Relaxed structures: AgSn2InTe4

Biaxial strain was applied to AgSn2InTe4 in the (100) plane. Positive strain is tensile. Indices refer to the conventional cell of the ordered crystal (P2/m). On the hexagonal axes of the simpler crystal in which Ag and In aren't told apart, (100) is of the type {0001}. The atoms and the rest of the lattice relaxed, so that the only stress is the imposed one.

AgSn2InTe4 (P2/m), relaxed in PBEsol (GPAW):
{"group": "P2/m", "cell": {"a": 7.386, "b": 4.336, "c": 7.454, "beta": 109.63}, "sites": [["Ag", "1a", 0, 0, 0], ["In", "1f", 0, 0.5, 0.5], ["Sn", "1e", 0.5, 0.5, 0], ["Sn", "1g", 0.5, 0, 0.5], ["Te", "2m", 0.2402, 0, 0.7546], ["Te", "2n", 0.2346, 0.5, 0.2386]]}

AgSn2InTe4 (P2/m), -1.5% biaxial strain in the (100) plane, relaxed in r2SCAN (VASP):
{"group": "P2/m", "cell": {"a": 7.471, "b": 4.328, "c": 7.616, "beta": 108.93}, "sites": [["Ag", "1a", 0, 0, 0], ["In", "1e", 0.5, 0.5, 0], ["Sn", "1f", 0, 0.5, 0.5], ["Sn", "1g", 0.5, 0, 0.5], ["Te", "2m", 0.2473, 0, 0.7585], ["Te", "2n", 0.2423, 0.5, 0.2386]]}

AgSn2InTe4 (P2/m), -1.5% biaxial strain in the (100) plane, relaxed in PBEsol (GPAW):
{"group": "P2/m", "cell": {"a": 7.343, "b": 4.271, "c": 7.501, "beta": 109.02}, "sites": [["Ag", "1a", 0, 0, 0], ["In", "1e", 0.5, 0.5, 0], ["Sn", "1f", 0, 0.5, 0.5], ["Sn", "1g", 0.5, 0, 0.5], ["Te", "2m", 0.245, 0, 0.7598], ["Te", "2n", 0.2383, 0.5, 0.2351]]}

AgSn2InTe4 (P2/m), +1.5% biaxial strain in the (100) plane, relaxed in r2SCAN (VASP):
{"group": "P2/m", "cell": {"a": 7.406, "b": 4.46, "c": 7.699, "beta": 110.06}, "sites": [["Ag", "1a", 0, 0, 0], ["In", "1f", 0, 0.5, 0.5], ["Sn", "1e", 0.5, 0.5, 0], ["Sn", "1g", 0.5, 0, 0.5], ["Te", "2m", 0.242, 0, 0.7515], ["Te", "2n", 0.2373, 0.5, 0.2432]]}

AgSn2InTe4 (P2/m), +1.5% biaxial strain in the (100) plane, relaxed in PBEsol (GPAW):
{"group": "P2/m", "cell": {"a": 7.275, "b": 4.401, "c": 7.566, "beta": 110.28}, "sites": [["Ag", "1a", 0, 0, 0], ["In", "1f", 0, 0.5, 0.5], ["Sn", "1e", 0.5, 0.5, 0], ["Sn", "1g", 0.5, 0, 0.5], ["Te", "2m", 0.2403, 0, 0.7541], ["Te", "2n", 0.2339, 0.5, 0.2388]]}

AgSn2InTe4 (P2/m), +3% biaxial strain in the (100) plane, relaxed in r2SCAN (VASP):
{"group": "P2/m", "cell": {"a": 7.306, "b": 4.526, "c": 7.813, "beta": 110.68}, "sites": [["Ag", "1a", 0, 0, 0], ["In", "1f", 0, 0.5, 0.5], ["Sn", "1e", 0.5, 0.5, 0], ["Sn", "1g", 0.5, 0, 0.5], ["Te", "2m", 0.2426, 0, 0.7507], ["Te", "2n", 0.2366, 0.5, 0.2436]]}

AgSn2InTe4 (P2/m), +3% biaxial strain in the (100) plane, relaxed in PBEsol (GPAW):
{"group": "P2/m", "cell": {"a": 7.163, "b": 4.466, "c": 7.678, "beta": 110.95}, "sites": [["Ag", "1a", 0, 0, 0], ["In", "1f", 0, 0.5, 0.5], ["Sn", "1e", 0.5, 0.5, 0], ["Sn", "1g", 0.5, 0, 0.5], ["Te", "2m", 0.2405, 0, 0.7535], ["Te", "2n", 0.2333, 0.5, 0.239]]}

AgSn2InTe4 (P2/m), +3% biaxial strain in the (100) plane, other dimensions held, relaxed in r2SCAN (VASP):
{"group": "P2/m", "cell": {"a": 7.534, "b": 4.526, "c": 7.813, "beta": 110.03}, "sites": [["Ag", "1a", 0, 0, 0], ["In", "1f", 0, 0.5, 0.5], ["Sn", "1e", 0.5, 0.5, 0], ["Sn", "1g", 0.5, 0, 0.5], ["Te", "2m", 0.2427, 0, 0.7512], ["Te", "2n", 0.2379, 0.5, 0.2442]]}

AgSn2InTe4 (P2/m), +3% biaxial strain in the (100) plane, other dimensions held, relaxed in PBEsol (GPAW):
{"group": "P2/m", "cell": {"a": 7.412, "b": 4.466, "c": 7.678, "beta": 110.17}, "sites": [["Ag", "1a", 0, 0, 0], ["In", "1f", 0, 0.5, 0.5], ["Sn", "1e", 0.5, 0.5, 0], ["Sn", "1g", 0.5, 0, 0.5], ["Te", "2m", 0.2408, 0, 0.7543], ["Te", "2n", 0.2343, 0.5, 0.2392]]}
